Orthorhombic NiSn8Sb from first principles

This crystal was modelled from AuSn8Sb (C222; itself made from AuSn4 by substitution) by replacing Au by Ni.

Structure relaxed by PBEsol in the program VASP. Relaxed separately: the machine-learned potential MACE-MPA-0.

Computing times, on virtual CPUs of a shared server
Method | k-points | One run
PBEsol (VASP) | 5×5×4 | 3.9 min on 2 CPUs
r2SCAN (VASP) | 5×5×4 | 5.6 min on 4 CPUs
MACE-MPA-0 | n/a | under 1 s on 1 CPU
One run is the wall time to compute the 10-atom cell from scratch, at fixed geometry with those k-points, plus any analysis of its bands, orbitals and charges, which differs between methods.

A machine-learned potential finds that this structure, once disturbed, distorts and gains at least 9 meV per atom. The density of states is a broadened average over interpolated bands, and can be 20% or more from the value at the Fermi level itself. In a related crystal, the density of states at E_F still moved on a denser k-mesh. The properties listed below are for a state with no moment on Ni.

The crystal is orthorhombic (C222). Its primitive cell in POSCAR format:
NiSn8Sb
1.0
0 -3.2737 -5.6639
0 -3.2737 5.6639
-6.8416 0 0
Sn Sb Ni
8 1 1
Direct
0.4403 0.1945 0.8654
0.5597 0.8055 0.8654
0.0124 0.7388 0.6944
0.8055 0.5597 0.1346
0.7388 0.0124 0.3056
0.1945 0.4403 0.1346
0.2612 0.9876 0.3056
0.9876 0.2612 0.6944
0.5 0.5 0.5
0 0 0

At 0 K, MACE-MPA-0 finds almost no stiffness against one strain.

Formation energy (eV/atom): PBEsol gives −0.052, MACE-MPA-0 gives −0.012
Volume per atom (Å³): PBEsol gives 25.37, MACE-MPA-0 gives 26.23
Density of states at E_F (states/eV per atom): PBEsol gives 0.52

It has no band gap in PBEsol.